Relaxed structures: Ti3Ta2Nb2N7

In Ti3Ta2Nb2N7, every Ti atom was replaced by Zr or Hf. Each began in the structure of Ti3Ta2Nb2N7, and the atoms and the lattice relaxed within its symmetry.

Zr3Ta2Nb2N7 (R3m), held on the lattice of Ti3Ta2Nb2N7, relaxed in PBE (VASP):
{"group": "R3m", "cell": {"a": 3.059, "c": 53.368}, "sites": [["N", "3a", 0, 0, 0.1444], ["N", "3a", 0, 0, 0.283], ["N", "3a", 0, 0, 0.4288], ["N", "3a", 0, 0, 0.5703], ["N", "3a", 0, 0, 0.7156], ["N", "3a", 0, 0, 0.8582], ["N", "3a", 0, 0, 0.9998], ["Nb", "3a", 0, 0, 0.0721], ["Nb", "3a", 0, 0, 0.5007], ["Ta", "3a", 0, 0, 0.2141], ["Ta", "3a", 0, 0, 0.9272], ["Zr", "3a", 0, 0, 0.3577], ["Zr", "3a", 0, 0, 0.6418], ["Zr", "3a", 0, 0, 0.7864]]}
